Relaxed structures: LaAgCoGe2

Films of LaAgCoGe2 with (100) faces were cut to different thicknesses. Each has the bulk's composition, and bare surfaces. The in-plane lattice was held at the bulk's, and all atoms relaxed.

The (100) surface of LaAgCoGe2 (I-4m2), 4.2 Å film, spin-polarized, relaxed in PBEsol (Quantum ESPRESSO):
10
Lattice="10.4133 0 0 0 4.2143 0 0 0 15.1084" pbc="T T F"
Ag 2.516 0 6.079
Ge 1.138 2.107 6.153
Ge 8.843 2.107 6.648
La 5.383 2.107 6.904
Co 8.154 0 7.385
Co 2.948 2.107 7.723
La 0.176 0 8.204
Ge 3.636 0 8.461
Ge 6.345 0 8.956
Ag 7.722 2.107 9.03

The (100) surface of LaAgCoGe2 (I-4m2), 6.3 Å film, spin-polarized, relaxed in PBEsol (Quantum ESPRESSO):
15
Lattice="10.4133 0 0 0 4.2143 0 0 0 17.2168" pbc="T T F"
Ge 8.839 2.107 6.228
La 5.502 2.107 6.536
Ag 2.546 0 6.61
Co 7.903 0 6.75
Ge 1.216 2.107 6.722
Ge 4.003 0 8.608
Ge 6.494 0 8.608
La 10.228 0 8.608
Co 2.673 2.107 8.608
Ag 7.896 2.107 8.608
Co 7.903 0 10.467
Ge 1.216 2.107 10.495
Ag 2.546 0 10.607
La 5.502 2.107 10.681
Ge 8.839 2.107 10.989

The (100) surface of LaAgCoGe2 (I-4m2), 8.4 Å film, spin-polarized, relaxed in PBEsol (Quantum ESPRESSO):
20
Lattice="10.4133 0 0 0 4.2143 0 0 0 19.3251" pbc="T T F"
Ag 2.341 0 6.437
Ge 8.822 2.107 6.427
Ge 1.024 2.107 6.566
La 5.754 2.107 6.676
Co 7.892 0 7.046
Ge 4.052 0 8.276
Co 2.711 2.107 8.293
La 10.244 0 8.537
Ag 7.893 2.107 8.941
Ge 6.54 0 8.978
Ge 1.333 2.107 10.347
Ag 2.686 0 10.385
La 5.037 2.107 10.789
Co 7.918 0 11.032
Ge 9.259 2.107 11.049
Co 2.685 2.107 12.279
La 0.548 0 12.649
Ge 6.23 0 12.759
Ge 3.615 0 12.898
Ag 7.548 2.107 12.889
